Relaxed structures: K2S

In K2S, every S atom was replaced by Se or Te. Each began in the structure of K2S, and the atoms and the lattice relaxed within its symmetry.

K2S (Fm-3m), relaxed in PBE+D3(BJ) (CP2K):
{"group": "Fm-3m", "cell": {"a": 7.368}, "sites": [["K", "8c", 0.25, 0.25, 0.25], ["S", "4a", 0, 0, 0]]}

K2Se (Fm-3m), relaxed in PBEsol (VASP):
{"group": "Fm-3m", "cell": {"a": 7.619}, "sites": [["K", "8c", 0.25, 0.25, 0.25], ["Se", "4a", 0, 0, 0]]}

K2Se (Fm-3m), relaxed in PBE+D3(BJ) (CP2K):
{"group": "Fm-3m", "cell": {"a": 7.646}, "sites": [["K", "8c", 0.25, 0.25, 0.25], ["Se", "4a", 0, 0, 0]]}

K2Te (Fm-3m), relaxed in PBE+D3(BJ) (CP2K):
{"group": "Fm-3m", "cell": {"a": 8.046}, "sites": [["K", "8c", 0.25, 0.25, 0.25], ["Te", "4a", 0, 0, 0]]}

K2Se (Fm-3m), held on the lattice of K2S, relaxed in PBEsol (VASP):
{"group": "Fm-3m", "cell": {"a": 7.344}, "sites": [["K", "8c", 0.25, 0.25, 0.25], ["Se", "4a", 0, 0, 0]]}

K2Se (Fm-3m), held on the lattice of K2S, relaxed in PBE (GPAW):
{"group": "Fm-3m", "cell": {"a": 7.459}, "sites": [["K", "8c", 0.25, 0.25, 0.25], ["Se", "4a", 0, 0, 0]]}

K2Se (Fm-3m), held on the lattice of K2S, relaxed in PBE+D3(BJ) (CP2K):
{"group": "Fm-3m", "cell": {"a": 7.368}, "sites": [["K", "8c", 0.25, 0.25, 0.25], ["Se", "4a", 0, 0, 0]]}
